Tl2NiVO4 (Imma)

The starting structure is that of Li2CoNiO4 (Imma), with Co replaced by V, and Li replaced by Tl.

Method
VASP relaxed the atoms and the lattice in PBE+U, with PBE PAW potentials (O, V_pv, Ni_pv, Tl_d), a 520 eV cutoff, Gaussian smearing of 0.05 eV, U = 3.25 eV on V d, U = 6.2 eV on Ni d and 5×5×5 k-points along the computed cell's own vectors. r2SCAN was run once at that geometry, with no U, from the same starting spins. The spins are collinear and spin–orbit coupling is left out, so no moment has an orbital part. An atom's moment is the part within a sphere round it, so the atoms' moments needn't add up to the cell's. In a test, such moments on V to Ni lay typically 0.2 to 0.4 μB from measured ordered moments. In a test, a search of spin orders like the one below ended with antiparallel spins for three in four known antiferromagnets, and with parallel ones for seven in eight ferromagnets.

Computing times, on virtual CPUs of a shared Intel Xeon server
Method | k-points | Work | Runs | Total CPU time
PBE+U (VASP) | 5×5×5 | 1 cell of 16 atoms, relaxed | 12 | 8.7 h
r2SCAN (VASP) | 5×5×5 | 1 cell of 16 atoms, fixed geometry | 1 | 60 min
A total includes any relaxation, mostly from another method's geometry, and further runs for band edges, spin states, other properties or references, whose cells and meshes can differ.

A machine-learned potential finds that the relaxed structure, once disturbed, distorts and gains about 88 meV per atom or more. In a metal, r2SCAN tends to overstate moments. The PBE+U formation energy is against the pure elements, each relaxed by the same method but with no U on V or Ni. It includes the fitted corrections of Wang et al. (2021) that the Materials Project uses: −0.687 eV for each O, −1.700 eV for each V and −2.541 eV for each Ni. In a test on known compounds, such values lay typically 0.05 eV per atom from measured enthalpies, and over 0.18 in one case of ten. It doesn't show whether the crystal is stable against other compounds.

Structure
The crystal is orthorhombic (Imma). Its 16-atom cell in JSON:
{"lattice_angstrom": [[-3.2507, 3.5326, 4.7899], [3.2507, -3.5326, 4.7899], [3.2507, 3.5326, -4.7899]], "species": ["O", "O", "O", "O", "O", "O", "O", "O", "V", "V", "Ni", "Ni", "Tl", "Tl", "Tl", "Tl"], "fractional": [[0.33, 0.7637, 0.5663], [0.2962, 0.2527, 0.4565], [0.7038, 0.1603, 0.9565], [0.3025, 0.2363, 0.0663], [0.6975, 0.7637, 0.9337], [0.2962, 0.8397, 0.0435], [0.7038, 0.7473, 0.5435], [0.67, 0.2363, 0.4337], [0.5, 0.5, 0.5], [0.5, 0.0, 0.0], [0.0, 0.0, 0.0], [0.5, 0.0, 0.5], [0.0, 0.0, 0.5], [0.0, 0.5, 0.5], [0.5, 0.5, 0.0], [0.0, 0.5, 0.0]]}

Spin moments in μB, in the same order of atoms:
PBE+U: −0.01 −0.03 −0.03 −0.01 −0.01 −0.03 −0.03 −0.01 1.26 1.26 1.75 1.75 0.00 −0.01 −0.01 0.00
r2SCAN: 0.03 0.01 0.01 0.03 0.03 0.01 0.01 0.03 1.25 1.25 1.57 1.57 0.00 0.00 0.00 0.00

Results
Net spin moment of the 16-atom cell: PBE+U gives 5.98 μB, r2SCAN gives 5.99 μB
Formation energy: PBE+U gives −1.241 eV/atom
Volume: PBE+U gives 13.75 Å³ per atom

In PBE+U the state given has parallel spins, and no gap or one of under 0.1 eV. Its spins started with sizes of 3 μB on V and 3 μB on Ni. The crystal was first relaxed from a start with parallel spins, and two other patterns of signs were then tried at that geometry. The first state is the one given. The nearest other had antiparallel spins that cancel, and lay 15 meV per atom of Ni or V above it. An order that wasn't tried may lie lower. The relaxation kept the symmetry of the atoms and their starting spins. Any distortions of under 0.02 Å were then averaged out.